Crystal record: CsHg2TlTe4 (I222)

CsHg2TlTe4 was modelled from CsHg2InTe4 (I222) by replacing In by Tl.

r2SCAN: meta-GGA DFT (VASP), gave the structure
HSE06: hybrid DFT (VASP), relaxed for itself
PBEsol: plane-wave DFT (GPAW), relaxed for itself

Computing times, on virtual CPUs of a shared Intel Xeon server
Method | k-points | One run
r2SCAN (VASP) | 4×4×4 | not given
r2SCAN (GPAW) | 4×4×4 | 6 min on 4 CPUs
PBEsol (GPAW) | 4×4×4 | 2.4 min on 2 CPUs
r2SCAN+D3(BJ) (GPAW) | 4×4×4 | 4.5 min on 6 CPUs
TM (VASP) | 4×4×4 | not given
DD-r2SCANH (VASP) | 2×2×2 | not given
HSE06 (VASP) | 2×2×2 | not given
One run is the wall time to compute the 8-atom cell from scratch, at fixed geometry with those k-points, plus any analysis of its bands, orbitals and charges, which differs between methods. One run of DD-r2SCANH (VASP) leaves out the run for its permittivity. Semilocal runs correct the energies, forces and stresses of HSE06 (VASP) for a coarse k-mesh, and a single run's time leaves them out.

Spin-orbit coupling is left out of the properties listed below, though the crystal holds Hg, Te and Tl. The HSE06 k-mesh is coarse, which can put its gap about 0.05 eV off.

Property | Method and value
Band gap (eV) | r2SCAN gives 1.23, HSE06 gives 1.81, PBEsol gives 0.85
Formation energy (eV/atom) | r2SCAN gives −0.438, HSE06 gives −0.446, PBEsol gives −0.308
Volume per atom (Å³) | r2SCAN gives 42.36, HSE06 gives 43.41, PBEsol gives 39.08
Bulk modulus (GPa) | r2SCAN gives 12, PBEsol gives 13
Harmonic-mean electron mass (m_e) | r2SCAN gives 0.338, HSE06 gives 0.359, PBEsol gives 0.281
Harmonic-mean hole mass (m_e) | HSE06 gives 0.72, PBEsol gives 0.59

In r2SCAN the gap is indirect; the valence edge is mainly Te p; the conduction edge is mainly Te p and Tl s. Local-orbital PBEsol+D3(BJ) in the program SIESTA disagrees on the volume per atom, giving 34.92 Å³.

At 0 K, PBEsol finds no imaginary vibration at the zone centre.

The crystal is orthorhombic (I222). Its primitive cell in extended XYZ format, in Å:
8
Lattice="-3.7156 4.6265 4.928 3.7156 -4.6265 4.928 3.7156 4.6265 -4.928" pbc="T T T"
Tl 0 0 4.928
Te 1.652 1.68 3.257
Te 2.063 2.946 -1.671
Te 1.652 -1.68 6.599
Te 2.063 6.307 1.671
Cs 0 0 0
Hg 0 4.626 1.675
Hg 3.716 0 3.253

Cs has 8 Te at 3.97 to 4.02 Å; Tl has 4 Te at 2.89 Å.